Monoclinic W2MoCo8 from first principles

This crystal was modelled from W2MoAl8 (C2/m) by replacing Al by Co.

The geometry is from r2SCAN (500 eV cutoff) under symmetry constraints. Values from PBEsol and the machine-learned potential SevenNet-l3i5 follow a separate relaxation.

Computing times, on virtual CPUs of a shared AMD EPYC server
Method | k-points | One run
r2SCAN | 9×9×3 | 2.3 min on 2 CPUs
PBEsol | 9×9×3 | 72 s on 2 CPUs
r2SCAN+rVV10 | 9×9×3 | 71 s on 2 CPUs
SevenNet-l3i5 | n/a | under 1 s on 1 CPU
One run is the wall time to compute the 11-atom cell from scratch, at fixed geometry with those k-points, plus any analysis of its bands, orbitals and charges, which differs between methods.

r2SCAN tends to overstate a metal's moments. The density of states is a broadened average over interpolated bands, and can be 20% or more from the value at the Fermi level itself. The spins were started parallel, and another order may lie lower.

data_W2MoCo8
_symmetry_space_group_name_H-M 'C2/m'
_symmetry_Int_Tables_number 12
_cell_length_a 8.053
_cell_length_b 3.573
_cell_length_c 9.256
_cell_angle_alpha 90
_cell_angle_beta 105.32
_cell_angle_gamma 90
loop_
_atom_site_label
_atom_site_fract_x
_atom_site_fract_y
_atom_site_fract_z
Co1 0.1775 0 0.2717
Co2 0.7277 0 0.0905
Co3 0.361 0 0.542
Co4 0.4538 0 0.1805
Mo1 0 0 0
W1 0.1022 0 0.6439

Property | r2SCAN | PBEsol | SevenNet-l3i5
Formation energy (eV/atom) | 0.149 | −0.029 | −0.084
Spin moment per atom (μB) | 0.52 | 0.33 | n/a
Volume per atom (Å³) | 11.68 | 11.42 | 11.98
Bulk modulus (GPa) | n/a | n/a | 274
Density of states within 0.4 eV of E_F (states/eV per atom) | 0.75 | 1.13 | n/a

It has no band gap in r2SCAN, and the states at the Fermi level are mainly Co d. The hybrid HSE06 in a DFT program has no result, as it relaxes the crystal to another structure. The force field EAM has no result, as it relaxes the crystal to another structure.

At 0 K, SevenNet-l3i5 finds it unstable, with imaginary vibration in a supercell of 44 atoms (down to 85i cm⁻¹). In r2SCAN it is unstable against its elements.